Relaxed structures: Ge2S3Se

The amount of I in Ge2S3Se was varied, by putting it in place of one Se atom in cells of 36 and 24 atoms. In each cell the atoms and the lattice relaxed.

Ge2S3Se (Cm), relaxed in vdW-DF3-opt2 (Quantum ESPRESSO):
{"group": "Cm", "cell": {"a": 10.69, "b": 5.939, "c": 5.927, "beta": 122.97}, "sites": [["Ge", "4b", 0.0001, 0.2481, 0.9992], ["S", "2a", 0.1256, 0, 0.9085], ["S", "2a", 0.3694, 0.5, 0.0776], ["S", "2a", 0.3749, 0, 0.6655], ["Se", "2a", 0.1339, 0.5, 0.3642]]}

Ge2S3Se (Cm), relaxed in r2SCAN+rVV10 (our DFT code):
{"group": "Cm", "cell": {"a": 10.683, "b": 5.924, "c": 6.087, "beta": 123.72}, "sites": [["Ge", "4b", 0.4999, 0.2519, 0.0007], ["S", "2a", 0.1236, 0.5, 0.3265], ["S", "2a", 0.1325, 0, 0.9328], ["S", "2a", 0.3732, 0.5, 0.082], ["Se", "2a", 0.3669, 0, 0.6431]]}

Ge2S3Se (Cm), relaxed in HSE06+D3(BJ) (our DFT code):
{"group": "Cm", "cell": {"a": 10.703, "b": 5.883, "c": 5.698, "beta": 121.7}, "sites": [["Ge", "4b", 0.4999, 0.252, 0.9988], ["S", "2a", 0.122, 0, 0.8994], ["S", "2a", 0.3729, 0.5, 0.0863], ["S", "2a", 0.3758, 0, 0.6632], ["Se", "2a", 0.1334, 0.5, 0.3675]]}

Ge2S3Se (Cm), relaxed in LDA (CP2K):
{"group": "Cm", "cell": {"a": 10.371, "b": 5.848, "c": 5.853, "beta": 123.35}, "sites": [["Ge", "4b", 0.5, 0.2519, 0.0013], ["S", "2a", 0.1257, 0.5, 0.3372], ["S", "2a", 0.1339, 0, 0.9258], ["S", "2a", 0.3712, 0.5, 0.0886], ["Se", "2a", 0.3653, 0, 0.6317]]}

I substituting for Se in Ge2S3Se (Cm), 16.7% I, spin-polarized, relaxed in r2SCAN+D3(BJ) (our DFT code):
36
Lattice="2.4029 8.9282 4.9976 -2.4029 8.9282 -4.9976 -10.7272 0 0.6581" pbc="T T T"
S -4.014 8.928 -4.542
S -7.42 8.928 -2.922
Se -5.724 5.913 -1.45
Se -5.724 11.944 -1.45
Se -11.08 8.928 -1.16
S -3.78 8.928 -0.21
S -3.71 3.038 0.011
Ge -0.015 4.477 -0.025
Ge -0.015 13.38 -0.025
S -3.71 14.819 0.011
S -9.114 5.945 0.203
S -9.114 11.912 0.203
Ge -5.385 7.454 0.292
Ge -5.385 10.402 0.292
Ge -5.362 4.486 0.389
Ge -5.362 13.371 0.389
Ge -5.338 1.57 0.497
S -1.604 5.961 0.48
S -1.604 11.895 0.48
Ge -5.338 16.287 0.497
Ge -10.74 1.48 0.622
Ge -10.726 7.428 0.625
Ge -10.726 10.428 0.625
Ge -10.74 16.377 0.622
S -6.982 8.928 0.797
S -6.958 3.044 0.975
S -6.958 14.812 0.975
S 0.307 2.971 1.597
S 0.358 8.928 1.586
S 0.307 14.885 1.597
S -5.016 6.023 1.967
S -5.016 11.833 1.967
I -3.257 8.928 3.27
Se -8.678 5.946 3.837
Se -8.678 11.91 3.837
S -6.714 8.928 5.204

I substituting for Se in Ge2S3Se (Cm), 16.7% I, spin-polarized, relaxed in rVV10 (our DFT code):
36
Lattice="2.48 9.0708 4.9239 -2.48 9.0708 -4.9239 -10.7485 0 0.4931" pbc="T T T"
S -4.13 9.071 -4.446
S -7.461 9.071 -2.849
Se -5.738 6.009 -1.57
Se -5.738 12.133 -1.57
Se -11.134 9.071 -1.386
S -3.753 9.071 -0.302
S -3.688 3.075 -0.098
S -3.688 15.067 -0.098
S -9.109 6.041 0.001
S -9.109 12.101 0.001
Ge -5.39 7.571 0.223
Ge -5.39 10.571 0.223
Ge -5.368 4.554 0.314
Ge -5.368 13.587 0.314
Ge -10.772 1.504 0.442
Ge -10.757 7.546 0.444
Ge -10.757 10.596 0.444
Ge -10.772 16.638 0.442
Ge -5.342 1.592 0.458
Ge -10.768 4.547 0.451
S -1.641 6.053 0.494
S -1.641 12.089 0.494
Ge -10.768 13.594 0.451
Ge -5.342 16.55 0.458
S -7.014 9.071 0.761
S -6.998 3.09 0.933
S -6.998 15.051 0.933
S 0.327 3.019 1.615
S 0.373 9.071 1.604
S 0.327 15.123 1.615
S -4.989 6.114 1.929
S -4.989 12.028 1.929
I -3.242 9.071 3.128
Se -8.647 6.042 3.535
Se -8.647 12.1 3.535
S -6.639 9.071 4.927

I substituting for Se in Ge2S3Se (Cm), 16.7% I, spin-polarized, relaxed in r2SCAN+rVV10 (our DFT code):
36
Lattice="2.3497 8.9315 4.9845 -2.3497 8.9315 -4.9845 -10.6492 0 0.733" pbc="T T T"
S -3.958 8.932 -4.522
S -7.337 8.932 -2.872
Se -5.683 5.916 -1.423
Se -5.683 11.947 -1.423
Se -10.991 8.932 -1.08
S -3.743 8.932 -0.182
S -3.674 3.039 0.034
Ge -0.012 4.478 -0.017
Ge -0.012 13.385 -0.017
S -3.674 14.824 0.034
S -9.033 5.947 0.281
Ge -5.349 7.456 0.324
Ge -5.349 10.407 0.324
S -9.033 11.916 0.281
Ge -5.327 4.487 0.417
Ge -5.327 13.376 0.417
Ge -5.302 1.569 0.528
S -1.603 5.963 0.493
S -1.603 11.9 0.493
Ge -5.302 16.294 0.528
Ge -10.658 1.48 0.703
Ge -10.647 7.431 0.709
Ge -10.647 10.432 0.709
Ge -10.658 16.383 0.703
S -6.946 8.932 0.834
S -6.925 3.044 1.005
S -6.925 14.819 1.005
S 0.304 2.972 1.608
S 0.353 8.932 1.599
S 0.304 14.892 1.608
S -4.985 6.022 2
S -4.985 11.841 2
I -3.258 8.932 3.287
Se -8.641 5.947 3.902
Se -8.641 11.916 3.902
S -6.684 8.932 5.267

I substituting for Se in Ge2S3Se (Cm), 16.7% I, spin-polarized, relaxed in HSE06+D3(BJ) (our DFT code) (doubtful: it relaxed to a cell whose proportions differ from the given one's by over 8%):
36
Lattice="2.6532 8.8617 4.8215 -2.6532 8.8617 -4.8215 -10.859 0 0.161" pbc="T T T"
S -4.25 8.862 -4.342
S -2.271 5.921 -3.196
S -2.271 11.803 -3.196
S -7.672 8.862 -3.054
Se -5.883 5.875 -1.718
Se -5.883 11.848 -1.718
Se -11.264 8.862 -1.58
S -3.874 8.862 -0.51
S -3.8 3.013 -0.329
S -9.235 5.902 -0.268
S -9.235 11.821 -0.268
S -3.8 14.71 -0.329
Ge 0.007 4.444 0.024
Ge -5.47 7.399 0.012
Ge -5.47 10.324 0.012
Ge 0.007 13.28 0.024
Ge -5.441 4.449 0.092
Ge -5.441 13.275 0.092
Ge -10.856 1.468 0.161
Ge -5.412 1.554 0.2
Ge -10.839 7.371 0.184
Ge -10.839 10.352 0.184
Ge -5.412 16.17 0.2
Ge -10.856 16.256 0.161
S -1.577 5.914 0.548
S -7.054 8.862 0.55
S -1.577 11.81 0.548
S -7.027 3.017 0.695
S -7.027 14.706 0.695
S 0.439 8.862 1.625
S -5.031 5.97 1.659
S -5.031 11.753 1.659
I -3.21 8.862 2.84
Se -8.597 5.894 3.223
Se -8.597 11.83 3.223
S -6.589 8.862 4.546

I substituting for Se in Ge2S3Se (Cm), 16.7% I, spin-polarized, relaxed in LDA (CP2K):
36
Lattice="2.2875 8.8112 4.8268 -2.2875 8.8112 -4.8268 -10.3087 0 0.6819" pbc="T T T"
S -3.889 8.811 -4.358
S -7.093 8.811 -2.727
Se -5.492 5.837 -1.456
Se -5.492 11.785 -1.456
Se -10.639 8.811 -1.132
S -3.576 8.811 -0.202
S -3.515 2.988 -0.011
Ge -0.012 4.417 -0.019
Ge -0.012 13.206 -0.019
S -3.515 14.634 -0.011
S -8.704 5.871 0.224
S -8.704 11.751 0.224
Ge -5.18 7.355 0.296
Ge -5.18 10.268 0.296
Ge -5.155 4.428 0.386
Ge -5.155 13.195 0.386
Ge -5.128 1.552 0.528
S -1.602 5.876 0.486
S -1.602 11.747 0.486
Ge -5.128 16.071 0.528
Ge -10.318 1.462 0.656
Ge -10.315 7.331 0.659
Ge -10.315 10.291 0.659
Ge -10.318 16.161 0.656
S -6.771 8.811 0.803
S -6.744 3 0.982
S -6.744 14.622 0.982
S 0.294 2.934 1.606
S 0.328 8.811 1.598
S 0.294 14.688 1.606
S -4.814 5.944 1.969
S -4.814 11.678 1.969
I -3.182 8.811 3.15
Se -8.34 5.871 3.692
Se -8.34 11.752 3.692
S -6.415 8.811 5.063

I substituting for Se in Ge2S3Se (Cm), 25% I, relaxed in r2SCAN+D3(BJ) (our DFT code) (doubtful):
24
Lattice="-2.8846 5.9537 5.1394 -2.8846 -5.9537 5.1394 10.9277 0 -0.3568" pbc="T T T"
S 9.316 0 0.147
S 5.83 0 1.512
Se 7.632 -3.009 2.961
Se 7.632 3.009 2.961
Se 2.188 0 3.229
S 4.23 -2.944 4.564
S -1.319 0 4.583
S 4.23 2.944 4.564
Ge 8.006 -1.482 4.718
Ge 8.006 1.482 4.718
Ge 8.025 -4.478 4.767
Ge 8.025 4.478 4.767
Ge 2.611 -1.482 5.013
Ge 2.611 1.482 5.013
Ge 2.587 -4.387 5.082
Ge 2.587 4.387 5.082
S 6.415 0 5.237
S 0.994 -2.899 5.62
S 0.994 2.899 5.62
S 3.043 0 6.624
S -2.532 -2.957 6.713
S -2.532 2.957 6.713
I -0.669 0 7.999
S -4.159 0 9.858

I substituting for Se in Ge2S3Se (Cm), 25% I, relaxed in rVV10 (our DFT code):
24
Lattice="-2.8295 6.0515 5.0185 -2.8295 -6.0515 5.0185 10.9469 0 -0.2206" pbc="T T T"
S 9.31 0 0.31
S 5.872 0 1.644
Se 7.692 -3.066 2.937
Se 7.692 3.066 2.937
Se 2.227 0 3.114
S -1.236 0 4.445
S 4.325 -2.985 4.493
S 4.325 2.985 4.493
Ge 8.076 -1.51 4.732
Ge 8.076 1.51 4.732
Ge 8.104 -4.552 4.794
Ge 8.104 4.552 4.794
Ge 2.668 -1.505 4.941
Ge 2.668 1.505 4.941
Ge 2.652 -4.462 5.045
Ge 2.652 4.462 5.045
S 6.455 0 5.264
S 1.022 -2.94 5.577
S 1.022 2.94 5.577
S -2.451 -3.002 6.63
S 3.123 0 6.58
S -2.451 3.002 6.63
I -0.584 0 7.796
S -4.008 0 9.626

I substituting for Se in Ge2S3Se (Cm), 25% I, relaxed in vdW-DF3-opt2 (Quantum ESPRESSO):
24
Lattice="-2.8578 5.9709 5.0792 -2.8578 -5.9709 5.0792 10.7969 0 -0.369" pbc="T T T"
S 9.172 0 0.145
S 5.764 0 1.539
Se 7.539 -3.023 2.88
Se 7.539 3.023 2.88
Se 2.147 0 3.145
S 4.2 -2.952 4.476
S -1.272 0 4.515
S 4.2 2.952 4.476
Ge 7.902 -1.489 4.645
Ge 7.902 1.489 4.645
Ge 7.926 -4.491 4.7
Ge 7.926 4.491 4.7
Ge 2.566 -1.488 4.936
Ge 2.566 1.488 4.936
Ge 2.543 -4.403 5.021
Ge 2.543 4.403 5.021
S 6.297 0 5.169
S 0.932 -2.9 5.558
S 0.932 2.9 5.558
S 2.996 0 6.566
S -2.497 -2.959 6.677
S -2.497 2.959 6.677
I -0.677 0 7.863
S -4.089 0 9.727

I substituting for Se in Ge2S3Se (Cm), 25% I, relaxed in r2SCAN+rVV10 (our DFT code):
24
Lattice="-2.9134 5.959 5.2071 -2.9134 -5.959 5.2071 10.7844 0 -0.5032" pbc="T T T"
S 9.172 0 0.006
S 5.738 0 1.449
Se 7.481 -3.011 2.877
Se 7.481 3.011 2.877
Se 2.107 0 3.212
S 4.126 -2.945 4.553
Ge 7.834 -1.484 4.639
S -1.345 0 4.65
Ge 7.834 1.484 4.639
S 4.126 2.945 4.553
Ge 7.853 -4.482 4.689
Ge 7.853 4.482 4.689
Ge 2.507 -1.481 5.002
Ge 2.507 1.481 5.002
Ge 2.483 -4.39 5.08
Ge 2.483 4.39 5.08
S 6.243 0 5.163
S 0.891 -2.898 5.615
S 0.891 2.898 5.615
S 2.921 0 6.617
S -2.576 -2.96 6.79
S -2.576 2.96 6.79
I -0.767 0 8.063
S -4.212 0 9.993

I substituting for Se in Ge2S3Se (Cm), 25% I, relaxed in HSE06+D3(BJ) (our DFT code):
24
Lattice="-2.7433 5.911 4.837 -2.7433 -5.911 4.837 10.9224 0 -0.0384" pbc="T T T"
S 9.318 0 0.464
S 5.871 0 1.671
Se 7.733 -2.985 2.999
Se 7.733 2.985 2.999
Se 2.287 0 3.092
S -1.178 0 4.283
S 4.359 -2.924 4.407
S 4.359 2.924 4.407
Ge 8.146 -1.471 4.743
Ge 8.146 1.471 4.743
Ge 8.165 -4.445 4.788
Ge 8.165 4.445 4.788
Ge 2.727 -4.36 4.941
Ge 2.745 -1.474 4.86
Ge 2.745 1.474 4.86
Ge 2.727 4.36 4.941
S 6.562 0 5.269
S 1.13 -2.878 5.456
S 1.13 2.878 5.456
S -2.347 -2.934 6.409
S -2.347 2.934 6.409
S 3.207 0 6.458
I -0.445 0 7.591
S -3.878 0 9.245

I substituting for Se in Ge2S3Se (Cm), 25% I, relaxed in LDA (CP2K):
24
Lattice="-2.7984 5.8792 5.0094 -2.7984 -5.8792 5.0094 10.4868 0 -0.412" pbc="T T T"
S 8.884 0 0.103
S 5.585 0 1.498
Se 7.311 -2.986 2.77
Se 7.311 2.986 2.77
Se 2.08 0 3.066
S 4.081 -2.909 4.391
S -1.239 0 4.444
S 4.081 2.909 4.391
Ge 7.645 -1.466 4.52
Ge 7.645 1.466 4.52
Ge 7.673 -4.421 4.593
Ge 7.673 4.421 4.593
Ge 2.446 -4.328 4.94
Ge 2.474 -1.462 4.851
Ge 2.474 1.462 4.851
Ge 2.446 4.328 4.94
S 6.056 0 5.025
S 0.863 -2.853 5.471
S 0.863 2.853 5.471
S 2.889 0 6.461
S -2.461 -2.905 6.585
S -2.461 2.905 6.585
I -0.683 0 7.727
S -3.988 0 9.616
